Relaxed structures from a DFT study of interstitial Mg in HfO2 (Pca21)

They can include metastable forms and reference structures, such as a clean host or a free molecule. Learned potentials proposed many of the starting structures, and made any amorphous part.

A periodic cell (Hf64MgO128, charge +1, atomic moments summing to 0.8 μB), relaxed in r2SCAN:
193
Lattice="0 10.0601 10.1175 0 10.0601 -10.1175 -10.4923 10.0601 0" pbc="T T T"
O -6.152 15.197 -8.976
O -1.206 10.233 -8.849
O -9.077 19.954 -8.841
O -3.693 14.77 -8.717
O -7.19 17.847 -8.44
O -1.857 12.86 -8.318
Hf -0.195 8.898 -7.562
Hf -2.795 11.228 -7.575
Hf -5.344 13.909 -7.577
Hf -8.079 16.373 -7.347
O -6.667 15.246 -6.35
O -1.428 10.244 -6.308
O -4.031 14.914 -6.272
O -9.289 19.928 -6.309
O -0.74 7.874 -5.787
O -3.338 12.237 -5.781
O -5.958 12.895 -5.755
O -0.708 12.907 -5.764
O -6.048 17.891 -5.843
O -8.584 22.286 -5.77
O -3.321 17.268 -5.701
O -8.645 17.296 -5.648
Hf -7.682 13.895 -5.06
Hf -5.059 16.27 -5.05
Hf -2.466 8.888 -5.045
Hf -5.078 11.22 -5.032
Hf -2.458 13.912 -5.042
Hf -10.39 16.264 -5.02
Hf -7.695 18.991 -5.014
Hf -10.342 21.295 -5.037
O -1.233 5.196 -3.784
O -3.828 9.856 -3.769
O -6.438 10.216 -3.772
O -1.218 10.241 -3.783
O -9.093 14.893 -3.825
O -3.842 14.898 -3.77
O -6.463 15.282 -3.811
O -1.225 15.29 -3.778
O -9.092 19.926 -3.781
O -3.833 19.948 -3.78
O -6.457 20.298 -3.791
O -9.11 24.924 -3.831
O -1.881 7.859 -3.297
O -7.159 12.921 -3.26
O -7.147 22.958 -3.273
O -4.544 12.234 -3.24
O -1.938 12.916 -3.245
O -9.812 17.234 -3.206
O -4.553 17.267 -3.242
O -7.167 17.953 -3.238
O -1.922 17.96 -3.216
O -9.793 22.287 -3.239
Hf -2.772 6.194 -2.571
Hf -0.156 3.859 -2.531
Hf -5.39 8.821 -2.475
Hf -0.17 8.874 -2.513
Hf -2.81 11.237 -2.521
Hf -8.034 11.251 -2.538
Hf -5.409 13.933 -2.526
Hf -0.197 13.916 -2.518
Hf -8.042 16.256 -2.536
Hf -2.802 16.262 -2.514
Hf -5.418 18.94 -2.5
Hf -8.042 21.286 -2.539
O -1.384 5.242 -1.261
O -6.641 10.259 -1.273
O -1.404 10.264 -1.263
O -9.265 14.891 -1.277
O -6.655 15.282 -1.276
O -9.279 19.924 -1.261
O -4.031 19.928 -1.257
O -6.664 20.304 -1.262
O -9.403 25.03 -1.292
O -6.871 25.225 -1.321
O -4.048 9.913 -1.249
O -4.049 14.903 -1.248
O -1.465 15.286 -1.229
O -3.268 7.383 -0.926
O -8.587 22.27 -0.768
O -8.589 27.434 -0.793
O -0.672 2.86 -0.733
O -0.673 7.915 -0.691
O -8.554 12.226 -0.712
O -3.323 12.243 -0.704
O -5.944 12.918 -0.726
O -0.716 12.908 -0.723
O -8.553 17.258 -0.721
O -3.335 17.274 -0.718
O -5.945 17.954 -0.703
O -0.694 17.954 -0.714
O -3.307 22.28 -0.693
O -5.935 22.942 -0.729
O -5.933 7.798 -0.635
Hf -2.38 3.828 0.018
Hf -2.396 8.945 0.018
Hf -7.734 9.07 -0.027
Hf -10.331 11.248 0.018
Hf -5.057 11.259 0.01
Hf -7.684 13.922 -0.002
Hf -2.439 13.912 0.022
Hf -10.296 16.266 0
Hf -5.064 16.27 0.014
Hf -7.697 18.943 0.009
Hf -2.448 18.945 0.005
Hf -10.318 21.296 -0.014
Hf -5.05 21.267 0.018
Hf -10.334 26.34 0.04
Hf -7.666 23.814 0.057
Mg -7.191 26.535 0.133
Hf -4.542 6.245 0.195
O -8.691 25.314 1.097
O -1.127 5.19 1.274
O -3.833 9.86 1.278
O -6.472 10.242 1.265
O -1.187 10.295 1.28
O -9.033 14.917 1.256
O -3.784 14.918 1.28
O -1.09 15.205 1.298
O -6.423 15.267 1.259
O -3.825 19.909 1.275
O -9.073 19.972 1.272
O -6.451 20.309 1.274
O -9.708 22.422 1.719
O -1.88 7.935 1.812
O -9.762 12.238 1.807
O -4.537 12.227 1.819
O -7.152 12.914 1.811
O -1.934 12.891 1.848
O -9.765 17.274 1.815
O -4.544 17.253 1.831
O -1.919 17.919 1.79
O -7.159 17.952 1.81
O -4.529 22.258 1.815
O -7.121 22.964 1.837
O -9.816 27.354 1.882
O -4.498 7.224 1.992
Hf -0.148 3.844 2.547
Hf -0.161 8.888 2.54
Hf -5.411 13.916 2.533
Hf -8.027 16.268 2.532
Hf -5.418 18.94 2.539
Hf -2.718 6.227 2.565
Hf -5.432 8.909 2.552
Hf -2.808 11.208 2.556
Hf -8.047 11.26 2.557
Hf -0.244 13.833 2.636
Hf -2.797 16.276 2.565
Hf -8.026 21.281 2.555
O -9.334 24.997 3.744
O -1.385 5.191 3.81
O -4.063 9.857 3.811
O -6.663 10.242 3.798
O -1.418 10.243 3.812
O -9.264 14.9 3.779
O -4.055 14.887 3.809
O -1.466 15.25 3.832
O -6.657 15.268 3.786
O -9.28 19.939 3.803
O -4.047 19.925 3.809
O -6.668 20.303 3.811
O -0.717 7.872 4.324
O -5.958 12.903 4.325
O -3.345 17.259 4.339
O -5.963 17.935 4.331
O -8.616 22.318 4.312
O -3.343 12.213 4.355
O -0.745 12.884 4.375
O -8.574 17.25 4.355
Hf -7.688 13.903 5.048
Hf -10.339 16.248 5.038
Hf -2.448 8.883 5.094
Hf -5.077 11.246 5.089
Hf -2.503 13.896 5.098
Hf -5.089 16.257 5.054
Hf -7.682 18.928 5.087
Hf -10.318 21.26 5.09
O -1.199 10.242 6.343
O -3.864 14.887 6.34
O -6.48 15.277 6.312
O -9.068 19.933 6.331
O -4.532 17.25 6.828
O -9.809 17.267 6.825
O -4.544 12.255 6.887
O -1.918 12.913 6.891
O -7.151 17.925 6.881
O -9.775 22.295 6.865
Hf -8.108 16.229 7.487
Hf -0.174 8.876 7.603
Hf -2.796 11.239 7.614
Hf -5.446 13.935 7.629
O -1.408 10.252 8.862
O -3.965 14.902 8.89
O -9.289 19.97 8.853

A periodic cell (Hf32MgO64), relaxed in r2SCAN:
97
Lattice="10.4923 0 0 5.2462 -10.0601 0 5.2462 0 -10.1175" pbc="T T T"
Hf 15.881 -8.911 -10.104
Mg 19.185 -8.618 -10.074
Hf 15.892 -3.861 -10.102
Hf 13.29 -1.313 -10.069
Hf 11.297 -8.776 -9.965
Hf 13.329 -6.297 -10.017
O 14.632 -9.969 -8.857
O 19.922 -9.913 -8.915
O 9.253 -4.863 -8.851
O 12.055 -0.088 -8.906
O 11.879 -5.261 -8.844
O 17.143 -5.217 -8.829
O 14.532 -4.827 -8.834
O 6.73 -0.335 -8.778
O 8.524 -7.315 -8.452
O 11.264 -2.844 -8.356
O 16.404 -7.907 -8.256
O 5.953 -2.891 -8.294
O 8.622 -2.237 -8.31
O 13.846 -2.211 -8.285
O 11.164 -7.92 -8.072
O 13.843 -7.085 -8.138
Hf 13.001 -8.86 -7.612
Hf 10.302 -6.199 -7.565
Hf 12.958 -3.917 -7.571
Hf 7.681 -3.843 -7.551
Hf 5.118 -1.172 -7.599
Hf 10.337 -1.234 -7.563
Hf 18.163 -8.878 -7.454
Hf 15.583 -6.201 -7.534
O 9.087 -9.907 -6.344
O 14.355 -9.923 -6.34
O 6.465 -5.227 -6.282
O 11.688 -5.244 -6.316
O 9.076 -4.86 -6.321
O 14.328 -4.839 -6.279
O 6.468 -0.193 -6.321
O 11.717 -0.229 -6.346
O 9.724 -7.235 -5.832
O 7.158 -2.873 -5.77
O 12.399 -2.889 -5.782
O 4.549 -2.194 -5.76
O 9.781 -2.217 -5.793
O 7.14 -7.903 -5.749
O 12.431 -7.916 -5.66
O 15.042 -7.211 -5.74
Hf 10.662 -8.889 -5.107
Hf 15.865 -8.931 -5.084
Hf 8.035 -1.194 -5.074
Hf 13.302 -1.222 -5.072
Hf 8.037 -6.199 -5.038
Hf 13.319 -6.235 -5.002
Hf 5.401 -3.876 -5.009
Hf 10.668 -3.875 -5.031
O 9.27 -9.895 -3.835
O 14.489 -9.887 -3.814
O 6.68 -5.253 -3.759
O 11.908 -5.228 -3.777
O 9.286 -4.866 -3.794
O 6.616 -0.243 -3.829
O 11.87 -0.247 -3.83
O 14.563 -4.893 -3.748
O 5.918 -7.945 -3.351
O 11.16 -7.906 -3.262
O 8.619 -7.24 -3.325
O 3.323 -2.193 -3.263
O 8.588 -2.202 -3.269
O 13.828 -7.224 -3.183
O 5.956 -2.867 -3.241
O 11.188 -2.861 -3.228
Hf 7.697 -8.92 -2.645
Hf 12.869 -8.932 -2.646
Hf 5.152 -6.309 -2.456
Hf 10.295 -6.222 -2.517
Hf 7.694 -3.888 -2.516
Hf 12.944 -3.856 -2.535
Hf 5.068 -1.176 -2.544
Hf 10.291 -1.165 -2.504
O 14.112 -9.987 -1.338
O 9.044 -9.848 -1.284
O 11.686 -5.21 -1.258
O 6.41 -5.144 -1.26
O 9.072 -4.875 -1.258
O 3.827 -4.829 -1.262
O 1.271 -0.18 -1.264
O 6.359 -0.149 -1.29
O 7.1 -7.612 -1.143
O 12.416 -7.833 -0.752
O 9.798 -7.214 -0.685
O 1.93 -2.885 -0.701
O 7.154 -2.875 -0.741
O 4.551 -2.186 -0.745
O 9.802 -2.191 -0.723
O 4.592 -7.217 -0.607
Hf 13.233 -6.027 -0.018
Hf 5.409 -3.872 -0.002
Hf 2.844 -1.207 -0.003

A periodic cell (Hf32MgO64), relaxed in r2SCAN:
97
Lattice="10.4923 0 0 5.2462 -10.0601 0 5.2462 0 -10.1175" pbc="T T T"
Hf 10.537 -8.828 -10.114
Hf 10.64 -3.867 -10.116
Hf 16.019 -3.862 -10.103
Hf 13.296 -1.218 -10.103
Mg 13.429 -8.979 -9.953
Hf 7.913 -1.772 -9.749
O 14.664 -9.976 -8.872
O 11.907 -5.219 -8.862
O 14.508 -4.846 -8.859
O 6.821 -0.058 -8.896
O 19.818 -9.893 -8.833
O 17.039 -5.349 -8.817
O 9.328 -4.923 -8.839
O 12.007 -0.165 -8.832
O 13.765 -7.366 -8.453
O 6.044 -2.683 -8.433
O 11.173 -7.909 -8.253
O 16.455 -7.931 -8.274
O 8.578 -7.229 -8.341
O 11.204 -2.85 -8.329
O 13.843 -2.185 -8.281
O 8.637 -2.168 -7.914
Hf 7.692 -3.933 -7.651
Hf 10.323 -6.242 -7.56
Hf 15.536 -6.244 -7.614
Hf 12.944 -3.861 -7.595
Hf 5.068 -1.14 -7.568
Hf 18.216 -8.861 -7.544
Hf 10.381 -1.172 -7.537
Hf 12.914 -8.861 -7.332
O 9.073 -9.884 -6.306
O 14.328 -9.894 -6.263
O 11.72 -5.256 -6.34
O 6.416 -5.243 -6.335
O 9.072 -4.871 -6.334
O 14.322 -4.87 -6.347
O 6.434 -0.191 -6.297
O 11.717 -0.183 -6.302
O 14.94 -7.284 -5.867
O 7.144 -7.89 -5.753
O 9.755 -7.234 -5.764
O 12.412 -2.89 -5.813
O 4.538 -2.196 -5.829
O 12.346 -7.877 -5.674
O 7.151 -2.891 -5.743
O 9.843 -2.149 -5.672
Hf 8.023 -6.194 -5.05
Hf 10.633 -3.891 -5.09
Hf 5.428 -3.847 -5.058
Hf 13.277 -1.212 -5.079
Hf 10.615 -8.908 -4.99
Hf 15.886 -8.914 -5.042
Hf 13.294 -6.175 -5.046
Hf 8.069 -1.25 -5.007
O 9.248 -9.914 -3.806
O 11.879 -5.257 -3.807
O 6.651 -5.202 -3.798
O 9.271 -4.861 -3.803
O 14.521 -4.867 -3.83
O 6.653 -0.198 -3.785
O 11.911 -0.225 -3.812
O 14.56 -9.896 -3.736
O 11.173 -2.883 -3.377
O 5.951 -7.844 -3.321
O 8.579 -7.203 -3.254
O 13.83 -7.219 -3.273
O 3.355 -2.209 -3.317
O 11.173 -7.925 -3.189
O 5.93 -2.841 -3.219
O 8.579 -2.17 -3.196
Hf 7.652 -8.903 -2.627
Hf 12.898 -3.849 -2.608
Hf 12.977 -8.92 -2.549
Hf 5.071 -6.192 -2.543
Hf 10.306 -6.226 -2.509
Hf 7.679 -3.84 -2.535
Hf 5.008 -1.16 -2.469
Hf 10.399 -1.244 -2.44
O 6.341 -10.006 -1.322
O 9.151 -9.688 -1.334
O 6.448 -5.196 -1.282
O 11.739 -5.217 -1.274
O 3.828 -4.784 -1.306
O 9.106 -4.819 -1.295
O 6.486 -0.252 -1.252
O 14.276 -9.871 -1.217
O 12.137 -2.632 -1.123
O 7.112 -7.754 -0.776
O 4.517 -7.147 -0.75
O 12.454 -7.86 -0.741
O 7.126 -2.881 -0.704
O 4.42 -2.187 -0.661
O 9.742 -2.19 -0.684
O 9.776 -7.208 -0.635
Hf 10.872 -8.895 -0.002
Hf 8.036 -6.065 -0.037
Hf 13.283 -6.104 -0.002

A periodic cell (Hf32MgO64, charge -2), relaxed in r2SCAN:
97
Lattice="10.4923 0 0 5.2462 -10.0601 0 5.2462 0 -10.1175" pbc="T T T"
Hf 18.526 -6.176 -10.057
Hf 15.946 -3.834 -10.085
Hf 13.342 -1.242 -10.091
O 14.523 -9.896 -8.912
O 19.749 -9.907 -8.886
O 14.552 -4.851 -8.854
O 6.644 -0.2 -8.88
O 11.924 -5.256 -8.84
O 17.158 -5.203 -8.811
O 9.285 -4.824 -8.823
O 11.9 -0.237 -8.83
O 16.45 -7.883 -8.341
O 8.562 -7.183 -8.279
O 13.857 -7.193 -8.342
O 5.964 -2.855 -8.302
O 11.201 -2.893 -8.288
O 8.573 -2.176 -8.287
O 13.849 -2.221 -8.267
O 11.157 -7.922 -8.203
Hf 12.954 -8.877 -7.686
Hf 18.192 -8.895 -7.647
Hf 10.297 -6.213 -7.557
Hf 15.577 -6.223 -7.576
Hf 12.944 -3.885 -7.558
Hf 5.083 -1.174 -7.607
Hf 10.323 -1.186 -7.627
Hf 7.714 -3.851 -7.532
O 9.108 -9.864 -6.385
O 14.338 -9.869 -6.404
O 6.508 -0.217 -6.378
O 6.418 -5.218 -6.29
O 11.679 -5.212 -6.292
O 9.039 -4.865 -6.29
O 14.298 -4.858 -6.3
O 11.73 -0.221 -6.342
O 12.458 -7.886 -5.853
O 17.67 -7.902 -5.92
O 9.743 -7.204 -5.775
O 14.989 -7.222 -5.843
O 7.17 -2.837 -5.768
O 12.436 -2.829 -5.764
O 4.558 -2.158 -5.776
O 9.798 -2.161 -5.801
Hf 10.725 -8.876 -5.232
Hf 15.902 -8.904 -5.175
Hf 10.688 -3.804 -5.064
Hf 8.06 -1.134 -5.077
Hf 7.952 -6.279 -4.997
Hf 13.297 -6.237 -5.004
Hf 5.429 -3.852 -5.003
Hf 13.338 -1.125 -5.041
O 9.439 -9.872 -3.919
O 14.577 -9.878 -3.886
O 6.746 -5.08 -3.812
O 11.973 -5.103 -3.784
O 14.567 -4.876 -3.772
O 9.314 -4.786 -3.809
O 6.7 -0.149 -3.836
O 11.867 -0.117 -3.799
O 6.065 -7.561 -3.704
O 11.193 -7.639 -3.488
O 8.581 -2.156 -3.264
O 3.359 -2.129 -3.263
O 13.796 -7.242 -3.188
O 5.981 -2.821 -3.223
O 11.219 -2.819 -3.235
O 8.534 -7.171 -3.145
Hf 10.399 -5.952 -2.56
Hf 10.287 -1.128 -2.553
Mg 9.776 -8.524 -2.515
Hf 7.704 -3.825 -2.519
Hf 13.023 -3.791 -2.516
Hf 5.146 -1.117 -2.489
Hf 12.768 -8.916 -2.418
Hf 7.134 -8.727 -2.4
Hf 5.014 -6.351 -2.403
O 9.003 -9.893 -1.328
O 14.31 -9.916 -1.294
O 6.502 -5.31 -1.278
O 9.148 -4.81 -1.273
O 11.751 -5.201 -1.242
O 3.854 -4.828 -1.248
O 1.216 -0.313 -1.231
O 6.612 -0.505 -1.141
O 9.839 -7.239 -0.865
O 1.949 -2.885 -0.695
O 4.551 -2.206 -0.697
O 9.801 -2.207 -0.727
O 12.473 -7.926 -0.623
O 7.214 -2.996 -0.643
O 7.232 -7.933 -0.468
O 4.525 -7.092 -0.528
Hf 5.381 -8.875 -0.059
Hf 10.753 -8.991 -0.048
Hf 8.103 -6.19 -0.003
Hf 5.441 -3.901 -0.001
Hf 2.797 -1.167 -0.022

A periodic cell (Hf64MgO128, charge -2), relaxed in r2SCAN:
193
Lattice="0 10.0601 10.1175 0 10.0601 -10.1175 -10.4923 10.0601 0" pbc="T T T"
O -1.224 10.228 -8.886
O -3.814 14.884 -8.858
O -6.472 15.291 -8.833
O -9.058 19.909 -8.805
O -1.89 12.931 -8.29
O -7.156 17.92 -8.246
Hf -0.184 8.896 -7.604
Hf -2.813 11.244 -7.622
Hf -5.443 13.905 -7.568
Hf -8.057 16.241 -7.562
O -1.419 10.261 -6.349
O -4.052 14.914 -6.328
O -6.695 15.265 -6.291
O -9.291 19.933 -6.316
O -0.712 7.9 -5.785
O -3.314 12.236 -5.778
O -0.693 12.929 -5.762
O -8.582 17.273 -5.776
O -3.318 17.277 -5.77
O -5.946 17.949 -5.763
O -8.578 22.288 -5.764
O -5.951 12.932 -5.735
Hf -2.462 8.898 -5.084
Hf -5.072 11.226 -5.067
Hf -2.453 13.92 -5.062
Hf -10.33 16.289 -5.081
Hf -7.704 18.963 -5.085
Hf -10.325 21.296 -5.066
Hf -7.717 13.867 -5.01
Hf -5.071 16.265 -5.046
O -1.202 5.254 -3.822
O -3.807 9.886 -3.811
O -6.398 10.188 -3.849
O -1.206 10.254 -3.817
O -3.818 14.916 -3.802
O -9.036 15.006 -3.796
O -6.437 15.278 -3.778
O -1.199 15.286 -3.803
O -9.087 19.918 -3.804
O -3.912 19.988 -3.802
O -6.471 20.352 -3.834
O -9.072 24.946 -3.787
O -1.921 7.904 -3.261
O -4.544 12.229 -3.255
O -1.921 12.924 -3.261
O -7.173 17.97 -3.277
O -1.907 17.965 -3.261
O -7.203 12.907 -3.215
O -9.797 17.271 -3.236
O -4.542 17.281 -3.246
O -9.796 22.282 -3.245
O -7.167 22.949 -3.21
Hf -0.113 4.097 -2.558
Hf -2.803 6.233 -2.537
Hf -5.423 8.906 -2.539
Hf -0.18 8.894 -2.545
Hf -2.791 11.238 -2.546
Hf -5.435 13.892 -2.529
Hf -0.173 13.92 -2.541
Hf -7.998 16.305 -2.519
Hf -2.787 16.282 -2.533
Hf -5.457 18.964 -2.539
Hf -8.065 21.269 -2.53
Hf -8.209 11.216 -2.419
O -1.367 5.266 -1.273
O -4.016 9.853 -1.291
O -6.619 10.243 -1.285
O -1.423 10.245 -1.292
O -9.246 14.925 -1.251
O -4.04 14.889 -1.281
O -6.654 15.277 -1.264
O -1.415 15.27 -1.281
O -9.312 19.936 -1.282
O -6.723 20.257 -1.281
O -9.298 24.927 -1.262
O -4.059 19.816 -1.218
O -0.659 2.82 -0.848
O -0.715 12.908 -0.75
O -3.33 7.171 -0.711
O -5.922 7.849 -0.717
O -0.702 7.893 -0.722
O -3.332 12.222 -0.742
O -5.936 12.927 -0.714
O -3.321 17.227 -0.715
O -8.584 17.271 -0.724
O -5.981 17.908 -0.746
O -0.708 17.924 -0.701
O -8.572 22.278 -0.699
O -8.523 12.195 -0.629
O -8.516 27.194 -0.643
O -3.268 22.255 -0.481
O -5.996 23.077 -0.532
Hf -2.381 3.858 0.012
Hf -5.061 6.147 -0.004
Hf -7.626 8.826 0.03
Hf -2.456 8.872 -0.031
Hf -10.228 11.121 -0.032
Hf -5.087 11.211 -0.037
Hf -7.678 13.917 0.016
Hf -2.458 13.917 -0.025
Hf -10.306 16.287 0.023
Hf -5.066 16.256 -0.009
Hf -7.708 18.938 0.008
Hf -2.467 18.947 -0.013
Hf -10.333 21.297 -0.013
Hf -5.11 21.323 -0.039
Hf -7.745 23.999 0.036
Hf -10.318 26.322 0.014
O -3.842 9.837 1.226
O -1.22 10.219 1.216
O -9.107 19.915 1.23
O -6.491 20.293 1.238
O -1.182 5.205 1.259
O -6.441 10.225 1.254
O -9.061 14.907 1.272
O -3.829 14.886 1.26
O -6.447 15.271 1.262
O -1.224 15.268 1.261
O -3.854 19.924 1.267
O -9.113 24.945 1.301
O -1.914 12.888 1.736
O -4.54 7.174 1.81
O -1.917 7.86 1.779
O -9.772 12.239 1.822
O -4.552 12.212 1.76
O -7.16 12.913 1.789
O -9.78 17.256 1.812
O -4.549 17.256 1.794
O -7.164 17.937 1.803
O -1.925 17.934 1.826
O -9.817 22.267 1.815
O -9.797 27.314 1.833
O -4.574 22.283 1.891
O -7.202 22.998 1.854
Hf -0.151 3.842 2.547
Hf -2.798 6.196 2.542
Hf -5.41 8.853 2.522
Hf -0.189 8.872 2.5
Hf -8.052 11.248 2.528
Hf -2.794 11.212 2.452
Hf -5.414 13.898 2.51
Hf -0.218 13.907 2.544
Hf -8.026 16.261 2.549
Hf -2.805 16.255 2.543
Hf -5.412 18.949 2.516
Hf -8.028 21.274 2.476
O -1.406 10.233 3.727
O -9.251 19.889 3.734
O -1.418 5.217 3.789
O -4.019 9.843 3.758
O -6.663 10.228 3.755
O -9.277 14.905 3.808
O -4.08 14.883 3.802
O -1.47 15.238 3.802
O -6.668 15.266 3.791
O -4.033 19.928 3.785
O -6.651 20.315 3.761
O -9.328 24.953 3.817
O -3.335 12.218 4.166
O -6.017 12.876 4.24
O -0.711 7.88 4.312
O -0.77 12.883 4.301
O -8.565 17.261 4.343
O -3.336 17.273 4.323
O -5.944 17.937 4.32
O -8.551 22.284 4.261
Hf -5.086 11.222 4.934
Hf -10.277 21.279 4.898
Hf -2.417 8.908 5.091
Hf -2.553 13.825 5.112
Hf -7.68 13.92 5.071
Hf -5.077 16.249 5.091
Hf -10.304 16.282 5.075
Hf -7.665 18.954 5.063
O -1.063 10.222 6.208
O -3.763 15.03 6.293
O -6.443 15.232 6.324
O -9.034 19.962 6.289
O -4.432 12.554 6.401
O -9.807 22.53 6.631
O -9.754 17.258 6.869
O -4.535 17.294 6.872
O -7.153 17.921 6.869
O -1.967 12.927 6.97
Hf -0.102 8.915 7.631
Mg -0.72 11.575 7.619
Hf -8.027 16.248 7.604
Hf -3.371 11.386 7.712
Hf -5.467 13.781 7.716
O -1.5 10.214 8.801
O -3.992 14.839 8.841
O -6.645 15.266 8.858
O -9.117 19.62 8.984

A periodic cell (Hf64MgO128, charge -2), relaxed in r2SCAN:
193
Lattice="0 10.0601 10.1175 0 10.0601 -10.1175 -10.4923 10.0601 0" pbc="T T T"
O -3.839 14.883 -8.887
O -1.221 10.264 -8.842
O -6.447 15.279 -8.842
O -9.089 19.902 -8.824
O -1.984 12.939 -8.262
O -7.175 17.949 -8.288
Hf -0.187 8.893 -7.596
Hf -2.816 11.242 -7.586
Hf -5.446 13.899 -7.579
Hf -8.062 16.274 -7.567
O -1.436 10.221 -6.309
O -4.085 14.9 -6.332
O -6.722 15.263 -6.314
O -9.318 19.904 -6.301
O -0.781 7.789 -5.845
O -3.351 12.214 -5.753
O -0.745 12.898 -5.761
O -8.581 17.287 -5.758
O -3.35 17.251 -5.772
O -5.964 17.935 -5.779
O -8.61 22.259 -5.761
O -5.977 12.925 -5.737
Hf -5.094 11.231 -5.05
Hf -2.478 13.902 -5.059
Hf -5.085 16.258 -5.055
Hf -10.346 21.29 -5.055
Hf -2.468 8.901 -5.025
Hf -7.729 13.907 -5.024
Hf -10.301 16.301 -4.971
Hf -7.694 18.958 -5.03
O -1.229 5.287 -3.818
O -3.835 9.877 -3.779
O -6.445 10.231 -3.774
O -1.213 10.248 -3.782
O -3.851 14.891 -3.797
O -9.039 14.95 -3.775
O -1.232 15.247 -3.813
O -6.443 15.281 -3.781
O -9.083 19.937 -3.784
O -3.858 19.919 -3.805
O -6.446 20.34 -3.792
O -9.107 24.956 -3.765
O -4.544 17.269 -3.257
O -9.776 22.305 -3.27
O -1.909 7.891 -3.243
O -4.564 12.23 -3.235
O -7.199 12.923 -3.212
O -1.93 12.914 -3.235
O -9.763 17.301 -3.234
O -1.896 17.887 -3.225
O -7.149 17.967 -3.244
O -7.162 22.984 -3.207
Hf -2.799 6.156 -2.573
Hf -0.187 3.848 -2.469
Hf -5.41 8.872 -2.507
Hf -0.185 8.903 -2.497
Hf -8.006 11.191 -2.464
Hf -2.813 11.239 -2.51
Hf -5.431 13.918 -2.521
Hf -0.169 13.918 -2.539
Hf -8.005 16.281 -2.499
Hf -2.814 16.262 -2.536
Hf -5.396 18.974 -2.528
Hf -8.034 21.29 -2.52
O -4.039 9.887 -1.251
O -1.423 10.263 -1.252
O -9.209 14.923 -1.253
O -4.03 14.9 -1.266
O -6.623 15.302 -1.263
O -1.392 15.304 -1.312
O -9.28 19.949 -1.267
O -4.02 19.918 -1.272
O -6.652 20.306 -1.263
O -9.274 24.948 -1.254
O -1.337 5.353 -1.25
O -6.613 10.247 -1.226
O -0.697 12.916 -0.763
O -3.335 7.21 -0.731
O -5.949 7.883 -0.7
O -0.688 7.935 -0.689
O -3.353 12.255 -0.742
O -5.961 12.943 -0.702
O -8.582 17.285 -0.707
O -3.326 17.274 -0.728
O -5.952 17.944 -0.712
O -0.705 17.957 -0.681
O -8.567 22.295 -0.732
O -5.927 22.981 -0.709
O -8.554 27.317 -0.709
O -8.502 12.176 -0.592
O -0.586 2.956 -0.475
O -3.326 22.202 -0.538
Hf -2.432 3.831 -0.098
Hf -2.424 13.95 -0.088
Hf -5.066 6.186 0.007
Hf -7.681 8.88 0.017
Hf -2.448 8.855 0.004
Hf -10.294 11.246 0.026
Hf -5.07 11.274 0.025
Hf -7.742 13.946 -0.027
Hf -10.336 16.264 0.007
Hf -5.052 16.282 0.016
Hf -7.698 18.961 0.021
Hf -2.455 19.001 -0.031
Hf -10.315 21.3 0.005
Hf -5.07 21.286 0.025
Hf -7.681 23.965 0.014
Hf -10.303 26.323 0.005
O -1.141 15.246 1.202
O -1.242 5.235 1.265
O -3.848 9.892 1.261
O -1.194 10.234 1.287
O -6.453 10.264 1.291
O -9.119 14.902 1.279
O -3.695 14.957 1.257
O -6.508 15.303 1.263
O -3.844 19.923 1.275
O -9.09 19.955 1.254
O -6.48 20.302 1.283
O -9.028 24.985 1.27
O -1.941 12.835 1.665
O -9.772 22.319 1.749
O -4.556 7.205 1.81
O -1.956 7.888 1.811
O -4.554 12.373 1.836
O -7.311 12.893 1.798
O -9.833 17.276 1.833
O -4.568 17.315 1.779
O -7.202 17.951 1.822
O -1.922 17.998 1.776
O -7.186 22.971 1.836
O -9.795 27.332 1.81
O -9.847 12.167 1.908
O -4.597 22.25 1.889
Hf -0.233 3.838 2.511
Hf -2.809 6.183 2.508
Hf -5.437 8.878 2.549
Hf -2.743 11.082 2.538
Hf -0.172 13.915 2.509
Hf -0.166 8.904 2.605
Hf -8.091 11.183 2.557
Hf -5.757 13.9 2.578
Hf -8.128 16.302 2.56
Hf -2.832 16.441 2.59
Hf -5.462 18.97 2.55
Hf -8.12 21.292 2.602
Mg -3.121 13.768 2.851
O -1.749 15.012 3.644
O -4.377 15.078 3.603
O -1.483 5.188 3.787
O -4.057 9.884 3.787
O -6.684 10.228 3.805
O -1.487 10.152 3.828
O -9.401 14.889 3.812
O -6.886 15.214 3.825
O -9.226 19.86 3.775
O -4.059 19.918 3.813
O -6.664 20.344 3.825
O -9.409 25.018 3.805
O -0.818 12.773 4.044
O -3.401 12.35 4.152
O -0.734 7.837 4.341
O -6.012 17.93 4.316
O -6.058 12.884 4.368
O -8.614 17.25 4.381
O -3.38 17.301 4.364
O -8.667 22.337 4.405
Hf -2.456 8.844 5.123
Hf -5.016 11.259 5.066
Hf -7.798 13.874 5.125
Hf -10.361 16.248 5.074
Hf -5.131 16.257 5.076
Hf -7.756 18.983 5.069
Hf -0.038 11.513 5.417
Hf -2.159 13.56 5.511
O -3.869 14.904 6.265
O -6.493 15.276 6.327
O -1.183 10.093 6.412
O -9.058 19.929 6.385
O -4.494 12.271 6.827
O -9.787 17.231 6.894
O -4.531 17.273 6.866
O -7.161 17.94 6.896
O -9.805 22.168 7.272
Hf -0.11 8.859 7.64
Hf -2.697 11.296 7.566
Hf -5.397 13.938 7.566
Hf -8.036 16.265 7.605
O -2.171 13.298 7.671
O -4.038 14.925 8.831
O -1.346 10.295 8.884
O -6.648 15.277 8.859
O -9.216 19.882 8.91
